Pt2MgGa (P4/mmm)

This crystal was built from Pt2AgGa (P4/mmm) by replacing Ag by Mg.

How was it computed?
The geometry is from r2SCAN (our DFT code, 500 eV cutoff) under symmetry constraints. Values from the hybrid HSE06 (our DFT code) follow a separate relaxation.

Computing times, on virtual CPUs of a shared AMD EPYC server
Method | k-points | One run
r2SCAN (our DFT code) | 14×14×6 | 41 s on 1 CPU
TM (VASP) | 14×14×6 | not given
LAK (VASP) | 14×14×6 | not given
HSE06 (our DFT code) | 11×11×5 | 31 s on 4 CPUs
HISS+SOC (our DFT code) | 11×11×5 | 68 s on 12 CPUs
One run is the wall time to compute the 4-atom cell from scratch, at fixed geometry with those k-points, plus any analysis of its bands, orbitals and charges, which differs between methods.

The plasma energy is the unscreened one, from the bands' slopes on the Fermi surface, which was sampled on a fine grid of its own, and not on the k-mesh. It is not the plasmon's energy, which is shifted by transitions between bands. Among metals that have been measured, Drude fits to optical data mostly come within 10% of such values for simple and noble metals. They are up to about 40% lower for transition metals and their compounds, and lower still for strongly correlated ones. The mean over directions is a root mean square. Spin-orbit coupling can matter with Pt: in tests on metals with 5d elements, it lowered the plasma energy by 5% typically and 17% at most. The resistivity is only the part that phonons cause in a perfect, ordered crystal, by the Boltzmann equation with harmonic phonons and no thermal expansion. In tests, half of 74 compounds measured 1.1 to 2 times r2SCAN's value, or 1.2 to 2.1 times PBEsol's, in part from their defects. A quarter measured more, carbides often several times as much, and a few about a third less than was computed. Spin-orbit coupling is left out, and can matter with Pt: in tests with Ta, W, Re, Ir and Pt, leaving it out put the resistivity 4 to 36% low. The mean over directions is the inverse of the mean conductivity, and is near a polycrystal's value. HSE06 tends to make a metal's bands too wide and its moments too large, so a GGA is often nearer to measurement.

Where are the atoms?
The crystal is tetragonal (P4/mmm). Its primitive cell in extended XYZ format, in Å:
4
Lattice="2.9072 0 0 0 2.9072 0 0 0 7.1673" pbc="T T T"
Ga 1.454 1.454 3.584
Mg 1.454 1.454 0
Pt 0 0 1.932
Pt 0 0 5.235

What does the calculation predict?
Property | r2SCAN | HSE06
Formation energy (eV/atom) | −0.768 | −0.878
Volume per atom (Å³) | 15.14 | 15.14
Resistivity from phonons at 300 K (mean over directions), in μΩ cm | 6.06 | n/a
Drude plasma energy (mean over directions), in eV | 6.52 | n/a

It has no band gap in r2SCAN. It has none in HSE06 or HISS+SOC either.

What is known of its stability?
At 0 K, r2SCAN finds no imaginary vibration in a supercell of 200 atoms.